Relaxed structures: W3CrO12

Hydrostatic pressure was applied to W3CrO12. The atoms and the lattice relaxed at each pressure.

W3CrO12 (Cm), relaxed in rev-vdW-DF2 (CP2K) (doubtful: the cells may differ in a second way, such as a distortion that only some of them made, so their differences needn't come from the stated change):
{"group": "Cm", "cell": {"a": 10.659, "b": 10.698, "c": 3.834, "beta": 90.45}, "sites": [["Cr", "2a", 0.2787, 0.5, 0.9275], ["O", "2a", 0.2442, 0, 0.5122], ["O", "2a", 0.2562, 0.5, 0.5142], ["O", "4b", 0.1186, 0.1262, 0.0163], ["O", "4b", 0.1282, 0.3817, 0.0094], ["O", "4b", 0.37, 0.1246, 0.0167], ["O", "4b", 0.3709, 0.3787, 0.0038], ["O", "4b", 0.4988, 0.2461, 0.5096], ["W", "2a", 0.2342, 0, 0.9769], ["W", "4b", 0.0069, 0.2718, 0.9787]]}

W3CrO12 (Cm), at 5 GPa, relaxed in r2SCAN (VASP):
{"group": "Cm", "cell": {"a": 10.502, "b": 10.54, "c": 3.845, "beta": 90.2}, "sites": [["Cr", "2a", 0.2766, 0.5, 0.9286], ["O", "2a", 0.2422, 0, 0.4723], ["O", "2a", 0.2564, 0.5, 0.5168], ["O", "4b", 0.1167, 0.1261, 0.989], ["O", "4b", 0.1301, 0.3831, 0.0211], ["O", "4b", 0.3684, 0.1252, 0.9904], ["O", "4b", 0.3708, 0.3777, 0.0056], ["O", "4b", 0.4972, 0.245, 0.5158], ["W", "2a", 0.2398, 0, 0.9309], ["W", "4b", 0.0092, 0.2685, 0.0538]]}

W3CrO12 (Cm), at 5 GPa, relaxed in PBEsol (VASP):
{"group": "Cm", "cell": {"a": 10.493, "b": 10.532, "c": 3.826, "beta": 90.23}, "sites": [["Cr", "2a", 0.2769, 0.5, 0.9313], ["O", "2a", 0.2422, 0, 0.4698], ["O", "2a", 0.257, 0.5, 0.5192], ["O", "4b", 0.1166, 0.1261, 0.9881], ["O", "4b", 0.1305, 0.3832, 0.0211], ["O", "4b", 0.3682, 0.1252, 0.9893], ["O", "4b", 0.3709, 0.378, 0.0081], ["O", "4b", 0.4968, 0.2451, 0.5168], ["W", "2a", 0.24, 0, 0.9335], ["W", "4b", 0.0089, 0.268, 0.0497]]}

W3CrO12 (Cm), at 5 GPa, relaxed in rev-vdW-DF2 (CP2K):
{"group": "Cm", "cell": {"a": 10.489, "b": 10.52, "c": 3.835, "beta": 90.27}, "sites": [["Cr", "2a", 0.2764, 0.5, 0.9281], ["O", "2a", 0.2428, 0, 0.472], ["O", "2a", 0.2557, 0.5, 0.5156], ["O", "4b", 0.1174, 0.1262, 0.989], ["O", "4b", 0.1296, 0.3826, 0.0211], ["O", "4b", 0.3688, 0.125, 0.9897], ["O", "4b", 0.3706, 0.3772, 0.0071], ["O", "4b", 0.4971, 0.2451, 0.5159], ["W", "2a", 0.2402, 0, 0.9311], ["W", "4b", 0.0089, 0.2679, 0.0537]]}

W3CrO12 (Cm), at 10 GPa, relaxed in r2SCAN (VASP):
{"group": "Cm", "cell": {"a": 10.415, "b": 10.457, "c": 3.808, "beta": 90.23}, "sites": [["Cr", "2a", 0.2769, 0.5, 0.9296], ["O", "2a", 0.2419, 0, 0.4651], ["O", "2a", 0.2573, 0.5, 0.5141], ["O", "4b", 0.1159, 0.1261, 0.9871], ["O", "4b", 0.1314, 0.384, 0.0232], ["O", "4b", 0.3677, 0.1253, 0.9885], ["O", "4b", 0.3716, 0.3769, 0.0085], ["O", "4b", 0.4967, 0.2447, 0.52], ["W", "2a", 0.2391, 0, 0.9268], ["W", "4b", 0.0091, 0.269, 0.0548]]}

W3CrO12 (Cm), at 10 GPa, relaxed in PBEsol (VASP):
{"group": "Cm", "cell": {"a": 10.403, "b": 10.444, "c": 3.793, "beta": 90.27}, "sites": [["Cr", "2a", 0.2772, 0.5, 0.932], ["O", "2a", 0.2417, 0, 0.4624], ["O", "2a", 0.258, 0.5, 0.5165], ["O", "4b", 0.1156, 0.126, 0.9859], ["O", "4b", 0.1318, 0.3842, 0.0237], ["O", "4b", 0.3674, 0.1255, 0.987], ["O", "4b", 0.3717, 0.3772, 0.0109], ["O", "4b", 0.4963, 0.2446, 0.521], ["W", "2a", 0.2395, 0, 0.9283], ["W", "4b", 0.009, 0.2685, 0.0518]]}

W3CrO12 (Cm), at 10 GPa, relaxed in rev-vdW-DF2 (CP2K):
{"group": "Cm", "cell": {"a": 10.4, "b": 10.436, "c": 3.797, "beta": 90.29}, "sites": [["Cr", "2a", 0.2764, 0.5, 0.9297], ["O", "2a", 0.243, 0, 0.4648], ["O", "2a", 0.256, 0.5, 0.5136], ["O", "4b", 0.1168, 0.1261, 0.9869], ["O", "4b", 0.1307, 0.3834, 0.0237], ["O", "4b", 0.3684, 0.1251, 0.9876], ["O", "4b", 0.3712, 0.3764, 0.0099], ["O", "4b", 0.4964, 0.2453, 0.5198], ["W", "2a", 0.2397, 0, 0.9271], ["W", "4b", 0.0088, 0.2683, 0.0544]]}

W3CrO12 (Cm), at 15 GPa, relaxed in r2SCAN (VASP):
{"group": "Cm", "cell": {"a": 10.335, "b": 10.378, "c": 3.78, "beta": 90.27}, "sites": [["Cr", "2a", 0.2773, 0.5, 0.9303], ["O", "2a", 0.2416, 0, 0.4582], ["O", "2a", 0.2583, 0.5, 0.5119], ["O", "4b", 0.1151, 0.1261, 0.985], ["O", "4b", 0.1325, 0.3848, 0.0254], ["O", "4b", 0.367, 0.1255, 0.9864], ["O", "4b", 0.3723, 0.3762, 0.0114], ["O", "4b", 0.4962, 0.2443, 0.5238], ["W", "2a", 0.2387, 0, 0.9217], ["W", "4b", 0.0091, 0.2694, 0.0569]]}

W3CrO12 (Cm), at 15 GPa, relaxed in PBEsol (VASP):
{"group": "Cm", "cell": {"a": 10.317, "b": 10.36, "c": 3.768, "beta": 90.32}, "sites": [["Cr", "2a", 0.2776, 0.5, 0.9327], ["O", "2a", 0.2413, 0, 0.4545], ["O", "2a", 0.2592, 0.5, 0.5147], ["O", "4b", 0.1147, 0.126, 0.9831], ["O", "4b", 0.1331, 0.3851, 0.0265], ["O", "4b", 0.3665, 0.1258, 0.9843], ["O", "4b", 0.3724, 0.3764, 0.0143], ["O", "4b", 0.4958, 0.2441, 0.5251], ["W", "2a", 0.2389, 0, 0.9214], ["W", "4b", 0.009, 0.269, 0.0551]]}

W3CrO12 (Cm), at 15 GPa, relaxed in rev-vdW-DF2 (CP2K):
{"group": "Cm", "cell": {"a": 10.319, "b": 10.358, "c": 3.768, "beta": 90.31}, "sites": [["Cr", "2a", 0.2769, 0.5, 0.929], ["O", "2a", 0.2426, 0, 0.4597], ["O", "2a", 0.2566, 0.5, 0.5102], ["O", "4b", 0.1158, 0.1261, 0.9858], ["O", "4b", 0.1319, 0.3843, 0.0249], ["O", "4b", 0.3677, 0.1252, 0.9873], ["O", "4b", 0.3721, 0.3757, 0.0106], ["O", "4b", 0.4959, 0.2448, 0.5238], ["W", "2a", 0.2392, 0, 0.9238], ["W", "4b", 0.0089, 0.2689, 0.0563]]}

W3CrO12 (Cm), at 20 GPa, relaxed in r2SCAN (VASP):
{"group": "Cm", "cell": {"a": 10.258, "b": 10.303, "c": 3.757, "beta": 90.32}, "sites": [["Cr", "2a", 0.2777, 0.5, 0.9306], ["O", "2a", 0.2413, 0, 0.4513], ["O", "2a", 0.2594, 0.5, 0.51], ["O", "4b", 0.1142, 0.1261, 0.9827], ["O", "4b", 0.1336, 0.3855, 0.0276], ["O", "4b", 0.3663, 0.1257, 0.9843], ["O", "4b", 0.3729, 0.3755, 0.0143], ["O", "4b", 0.4957, 0.2439, 0.5276], ["W", "2a", 0.238, 0, 0.9157], ["W", "4b", 0.0091, 0.2699, 0.0598]]}

W3CrO12 (Cm), at 20 GPa, relaxed in PBEsol (VASP):
{"group": "Cm", "cell": {"a": 10.237, "b": 10.28, "c": 3.747, "beta": 90.39}, "sites": [["Cr", "2a", 0.2781, 0.5, 0.9334], ["O", "2a", 0.2411, 0, 0.4462], ["O", "2a", 0.2603, 0.5, 0.5133], ["O", "4b", 0.1138, 0.126, 0.98], ["O", "4b", 0.1342, 0.3859, 0.0295], ["O", "4b", 0.3658, 0.1261, 0.9814], ["O", "4b", 0.373, 0.3757, 0.0177], ["O", "4b", 0.4954, 0.2436, 0.5293], ["W", "2a", 0.2381, 0, 0.9134], ["W", "4b", 0.0089, 0.2697, 0.059]]}

W3CrO12 (Cm), at 20 GPa, relaxed in rev-vdW-DF2 (CP2K):
{"group": "Cm", "cell": {"a": 10.237, "b": 10.282, "c": 3.743, "beta": 90.36}, "sites": [["Cr", "2a", 0.2772, 0.5, 0.9296], ["O", "2a", 0.243, 0, 0.4523], ["O", "2a", 0.2571, 0.5, 0.5084], ["O", "4b", 0.1152, 0.126, 0.9831], ["O", "4b", 0.133, 0.3848, 0.0275], ["O", "4b", 0.367, 0.1256, 0.9843], ["O", "4b", 0.373, 0.3755, 0.0137], ["O", "4b", 0.4951, 0.2454, 0.5278], ["W", "2a", 0.2387, 0, 0.9174], ["W", "4b", 0.0088, 0.2691, 0.0597]]}
